Relaxed structures: MoIr7

One point defect at a time was put into MoIr7: Mo-on-Ir antisite (next to 12 Ir); Ir vacancy (next to 10 Ir and 2 Mo). The perfect cell has 32 atoms. Its lattice was held, and the atoms relaxed.

A neutral Mo-on-Ir antisite (next to 12 Ir) in MoIr7 (Fm-3m), 32-atom cell, relaxed in r2SCAN:
{"group": "Pm-3m", "cell": {"a": 7.706}, "sites": [["Ir", "3d", 0, 0, 0.5], ["Ir", "12i", 0, 0.25, 0.25], ["Ir", "12j", 0.251, 0.251, 0.5], ["Mo", "1a", 0, 0, 0], ["Mo", "1b", 0.5, 0.5, 0.5], ["Mo", "3c", 0, 0.5, 0.5]]}

A neutral Mo-on-Ir antisite (next to 12 Ir) in MoIr7 (Fm-3m), 32-atom cell, relaxed in PBEsol:
{"group": "Pm-3m", "cell": {"a": 7.676}, "sites": [["Ir", "3d", 0, 0, 0.5], ["Ir", "12i", 0, 0.25, 0.25], ["Ir", "12j", 0.251, 0.251, 0.5], ["Mo", "1a", 0, 0, 0], ["Mo", "1b", 0.5, 0.5, 0.5], ["Mo", "3c", 0, 0.5, 0.5]]}

A neutral Ir vacancy (next to 10 Ir and 2 Mo) in MoIr7 (Fm-3m), 32-atom cell, relaxed in r2SCAN:
{"group": "Cmmm", "cell": {"a": 10.898, "b": 10.898, "c": 7.706}, "sites": [["Ir", "2b", 0, 0.5, 0], ["Ir", "2c", 0, 0.5, 0.5], ["Ir", "2d", 0, 0, 0.5], ["Ir", "4e", 0.25, 0.25, 0], ["Ir", "4f", 0.25, 0.25, 0.5], ["Ir", "4g", 0.2476, 0, 0], ["Ir", "4j", 0, 0.2497, 0.5], ["Ir", "16r", 0.1235, 0.1257, 0.2489], ["Ir", "16r", 0.1259, 0.3762, 0.2507], ["Mo", "4h", 0.2483, 0.5, 0.5], ["Mo", "4i", 0, 0.2413, 0]]}

A neutral Ir vacancy (next to 10 Ir and 2 Mo) in MoIr7 (Fm-3m), 32-atom cell, relaxed in PBEsol:
{"group": "Cmmm", "cell": {"a": 10.855, "b": 10.855, "c": 7.676}, "sites": [["Ir", "2b", 0, 0.5, 0], ["Ir", "2c", 0, 0.5, 0.5], ["Ir", "2d", 0, 0, 0.5], ["Ir", "4e", 0.25, 0.25, 0], ["Ir", "4f", 0.25, 0.25, 0.5], ["Ir", "4g", 0.2475, 0, 0], ["Ir", "4j", 0, 0.2498, 0.5], ["Ir", "16r", 0.1237, 0.1255, 0.249], ["Ir", "16r", 0.1257, 0.376, 0.2505], ["Mo", "4h", 0.2487, 0.5, 0.5], ["Mo", "4i", 0, 0.2425, 0]]}
